Relaxed structures: Pb5Sn2S7

One point defect at a time was put into Pb5Sn2S7: Pb vacancy (site 2 of 3); Pb vacancy (site 3 of 3). The perfect cell has 28 atoms. Its lattice was held, and the atoms relaxed.

A neutral Pb vacancy (site 2 of 3) in Pb5Sn2S7 (P-1), 28-atom cell, relaxed in PBEsol (our DFT code):
27
Lattice="6.5499 2.929 -0.0005 -6.5499 8.7869 0.0005 5.2392 -2.929 9.1741" pbc="T T T"
S 0.14 2.931 0.05
Pb 2.651 2.97 1.246
Pb -3.895 5.824 1.257
S -3.956 8.784 1.42
S 2.467 5.864 1.526
Pb -1.317 2.924 2.585
S -1.282 5.835 2.676
Pb -1.325 8.787 2.665
S 5.346 2.916 2.768
Sn 7.868 2.894 3.936
S 1.328 3.025 3.887
Sn 1.319 5.756 3.891
S 1.44 8.91 3.965
S 3.905 -0.075 5.198
S 3.828 5.745 5.203
Sn 3.959 2.905 5.326
Sn -2.658 6.016 5.327
S 6.389 2.938 6.409
S -0.087 5.869 6.543
Pb 6.543 0.025 6.589
Pb 0.043 2.895 6.554
S 9.249 -0.005 7.721
S 2.649 2.945 7.764
Pb 2.606 5.849 7.829
Pb 5.215 2.895 9.137
S 5.27 5.854 9.133
Pb 11.75 0.028 9.15

A neutral Pb vacancy (site 3 of 3) in Pb5Sn2S7 (P-1), 28-atom cell, relaxed in PBEsol (our DFT code):
{"group": "P-1", "cell": {"a": 7.175, "b": 10.959, "c": 10.963, "alpha": 60.02, "beta": 70.9, "gamma": 77.39}, "sites": [["Pb", "1e", 0.5, 0.5, 0], ["Pb", "2i", 0.0002, 0.7175, 0.8615], ["Pb", "2i", 0.0031, 0.5784, 0.2788], ["Pb", "2i", 0.4952, 0.929, 0.7201], ["Pb", "2i", 0.4995, 0.2085, 0.8621], ["S", "2i", 0.2455, 0.8793, 0.5683], ["S", "2i", 0.2464, 0.0294, 0.1597], ["S", "2i", 0.2506, 0.3206, 0.2952], ["S", "2i", 0.2512, 0.6187, 0.4282], ["S", "2i", 0.2517, 0.749, 0.0004], ["S", "2i", 0.2537, 0.4656, 0.8523], ["S", "2i", 0.2644, 0.1906, 0.6909], ["Sn", "2i", 0.0057, 0.8525, 0.4269], ["Sn", "2i", 0.4993, 0.6524, 0.5663]]}

A neutral Pb vacancy (site 3 of 3) in Pb5Sn2S7 (P-1), 28-atom cell, relaxed in r2SCAN (VASP):
{"group": "P-1", "cell": {"a": 7.264, "b": 11.095, "c": 11.097, "alpha": 60.01, "beta": 70.9, "gamma": 77.39}, "sites": [["Pb", "1e", 0.5, 0.5, 0], ["Pb", "2i", 0.001, 0.2855, 0.1373], ["Pb", "2i", 0.0028, 0.5786, 0.2751], ["Pb", "2i", 0.4871, 0.9328, 0.7193], ["Pb", "2i", 0.4981, 0.2085, 0.864], ["S", "2i", 0.2399, 0.75, 0.9916], ["S", "2i", 0.2495, 0.6145, 0.4287], ["S", "2i", 0.2548, 0.465, 0.8523], ["S", "2i", 0.2571, 0.8542, 0.5665], ["S", "2i", 0.2605, 0.034, 0.1592], ["S", "2i", 0.2658, 0.3258, 0.3034], ["S", "2i", 0.2797, 0.1976, 0.6945], ["Sn", "2i", 0.0313, 0.8441, 0.4275], ["Sn", "2i", 0.4897, 0.3535, 0.4377]]}
